Relaxed structures: In2Al3As4Sb

In In2Al3As4Sb, one As atom in 12 (site 4 of 4) was replaced by Si, Se or Te. All runs used one cell of 30 atoms, in which the atoms and the lattice relaxed.

In2Al3As4Sb (Cm), relaxed in PBE (VASP):
{"group": "Cm", "cell": {"a": 7.332, "b": 4.236, "c": 17.643, "beta": 97.97}, "sites": [["Al", "2a", 0.1013, 0.5, 0.8042], ["Al", "2a", 0.3037, 0.5, 0.4114], ["Al", "2a", 0.4967, 0.5, 0.9897], ["As", "2a", 0.0544, 0.5, 0.6628], ["As", "2a", 0.151, 0, 0.4533], ["As", "2a", 0.3443, 0, 0.0324], ["As", "2a", 0.4489, 0.5, 0.8473], ["In", "2a", 0.2024, 0, 0.607], ["In", "2a", 0.3948, 0, 0.1846], ["Sb", "2a", 0.2525, 0.5, 0.2574]]}

Si substituting for As (site 4 of 4) in In2Al3As4Sb (Cm), 1 in 12, relaxed in PBE (VASP):
30
Lattice="-0.0184 7.3101 0.0079 6.3032 3.6391 0.0158 -2.1336 -1.2318 -17.5243" pbc="T T T"
As 2.06 1.192 -16.964
As -0.053 4.85 -16.972
As 4.157 4.838 -16.956
In 2.082 1.221 -14.331
In 4.193 4.842 -14.323
In -0.039 4.858 -14.34
Sb 2.053 3.642 -12.984
Sb -0.047 7.277 -12.984
Sb 4.139 7.27 -12.985
Al 2.087 3.648 -10.285
Al -0.024 7.304 -10.285
Al 4.181 7.295 -10.286
As -0.022 2.431 -9.567
As 4.171 9.726 -9.551
As 2.079 6.081 -9.548
In -0.029 2.437 -6.866
In 4.173 9.717 -6.85
In 2.089 6.087 -6.848
As 2.062 1.209 -5.876
As 4.173 4.831 -5.868
As -0.027 4.865 -5.87
Al -0.046 4.854 -3.364
Al 4.203 4.912 -3.364
Al 2.129 8.505 -3.364
As 2.09 3.649 -2.69
As -0.022 7.306 -2.69
Si 4.182 7.295 -2.678
Al -0.004 -0.001 -0.218
Al 2.092 3.646 -0.211
Al 4.192 7.301 -0.245

Se substituting for As (site 4 of 4) in In2Al3As4Sb (Cm), 1 in 12, spin-polarized, relaxed in PBE (VASP):
30
Lattice="0.0043 7.3986 0.0007 6.4139 3.7031 0.0015 -2.1412 -1.2362 -17.3206" pbc="T T T"
As 0.005 4.933 -16.771
As 4.275 4.937 -16.764
As 2.143 8.63 -16.764
In 0.006 4.934 -14.09
In 4.267 4.939 -14.085
In 2.141 8.622 -14.085
Sb -0.007 0.001 -12.877
Sb 2.137 3.694 -12.877
Sb 4.282 7.403 -12.87
Al -0.007 -0.003 -10.191
Al 2.133 3.696 -10.19
Al 4.278 7.4 -10.18
As 0 2.462 -9.496
As 4.272 2.469 -9.496
As 2.135 6.163 -9.505
In 0.012 2.462 -6.819
In 4.278 2.48 -6.818
In 2.129 6.16 -6.827
As -0.005 4.928 -5.851
As 4.277 4.95 -5.855
As 2.155 8.625 -5.855
Al 2.044 1.28 -3.411
Al 4.27 4.83 -3.411
Al 0.093 4.984 -3.405
Se 4.276 7.399 -2.66
As -0.003 0.003 -2.631
As 2.141 3.697 -2.63
Al 0.002 0.003 -0.137
Al 2.143 3.701 -0.136
Al 4.28 7.402 -0.1

Te substituting for As (site 4 of 4) in In2Al3As4Sb (Cm), 1 in 12, spin-polarized, relaxed in PBE (VASP):
30
Lattice="0.0014 7.451 0.0011 6.4549 3.7267 0.0022 -2.156 -1.2448 -17.3744" pbc="T T T"
Al 2.148 6.207 -17.315
As 2.147 1.255 -16.781
As -0.017 4.957 -16.782
As 4.313 4.958 -16.78
In 2.149 1.251 -14.098
In -0.009 4.962 -14.098
In 4.31 4.962 -14.097
Sb 2.15 3.732 -12.905
Sb 0.005 7.447 -12.905
Sb 4.296 7.447 -12.907
Al 2.148 3.724 -10.214
Al -0.002 7.448 -10.214
Al 4.301 7.45 -10.217
As -0.006 2.483 -9.539
As 2.151 6.209 -9.538
As 4.301 9.93 -9.537
In 0.004 2.482 -6.858
In 4.303 2.488 -6.857
In 2.146 6.206 -6.858
As 2.148 1.243 -5.93
As 0.002 4.968 -5.926
As 4.302 4.965 -5.929
Al 1.966 1.347 -3.489
Al 4.302 4.755 -3.488
Al 0.182 5.072 -3.484
Te 4.303 7.451 -2.679
As 0 0.001 -2.632
As 2.153 3.725 -2.631
Al 0 0 -0.113
Al 2.152 3.726 -0.111
